Pr2Ni17B3 (R-3m)

The starting structure is that of Lu2Fe17C3 (R-3m), with Lu replaced by Pr, Fe replaced by Ni, and C replaced by B.

VASP relaxed the atoms and the lattice in PBE, with PBE PAW potentials (B, Ni_pv, Pr_3), a 520 eV cutoff, Gaussian smearing of 0.1 eV and 4×4×4 k-points along the computed cell's own vectors. The spins are collinear and spin–orbit coupling is left out, so no moment has an orbital part. An atom's moment is the part within a sphere round it, so the atoms' moments needn't add up to the cell's.

Computing times, on virtual CPUs of a shared server
Method | k-points | Work | Runs | Total CPU time
PBE (VASP) | 4×4×4 | 1 cell of 22 atoms, relaxed | 2 | 1.7 h
A total includes any relaxation, mostly from another method's geometry, and further runs for band edges, spin states, other properties or references, whose cells and meshes can differ.

The 4f electrons of Pr are frozen in the core, as in Pr³⁺, so no computed moment includes theirs. By Hund's rules the free ion has 3.2 μB, from spin and orbit together, and a crystal's field can lower that. The PBE formation energy is against the pure elements, each relaxed by the same method, and has no fitted corrections. In a test on known compounds, such values lay typically 0.05 eV per atom from measured enthalpies, and over 0.18 in one case of ten. It doesn't show whether the crystal is stable against other compounds.

The crystal is trigonal (R-3m). Its 22-atom cell in extended XYZ format, in Å:
22
Lattice="4.3637 2.5194 4.0708 -4.3637 2.5194 4.0708 0 -5.0388 4.0708" pbc="T T T"
B 2.182 -1.26 4.071
B -2.182 -1.26 4.071
B 0 2.519 4.071
Ni 0 0 1.193
Ni 0 0 11.02
Ni 1.23 -2.908 4.071
Ni -3.133 0.388 4.071
Ni 1.903 2.519 4.071
Ni 3.133 0.388 4.071
Ni -1.23 -2.908 4.071
Ni -1.903 2.519 4.071
Ni 0 2.596 5.966
Ni 2.248 -1.298 5.966
Ni -2.248 -1.298 5.966
Ni 2.248 1.298 6.247
Ni -2.248 1.298 6.247
Ni 0 -2.596 6.247
Ni -2.182 1.26 2.035
Ni 2.182 1.26 2.035
Ni 0 -2.519 2.035
Pr 0 0 4.152
Pr 0 0 8.061

Spin moments in μB, without the 4f electrons of Pr, in the same order of atoms:
PBE: 0.00 0.00 0.00 0.02 0.02 0.00 0.00 0.00 0.00 0.00 0.00 0.00 0.00 0.00 0.00 0.00 0.00 0.02 0.02 0.02 0.00 0.00

Property | Method and value
Net spin moment of the 22-atom cell, without the 4f electrons of Pr | PBE gives 0.12 μB
Formation energy | PBE gives −0.128 eV/atom
Volume | PBE gives 12.21 Å³ per atom

In PBE the state given has no atom with a moment of 0.1 μB or more, and no gap or one of under 0.1 eV. Its spins started with sizes of 1.5 μB on Ni. The crystal was relaxed from a start with parallel spins. No antiparallel start was tried, and one might keep its moments. The relaxation kept the symmetry of the atoms and their starting spins. Any distortions of under 0.02 Å were then averaged out.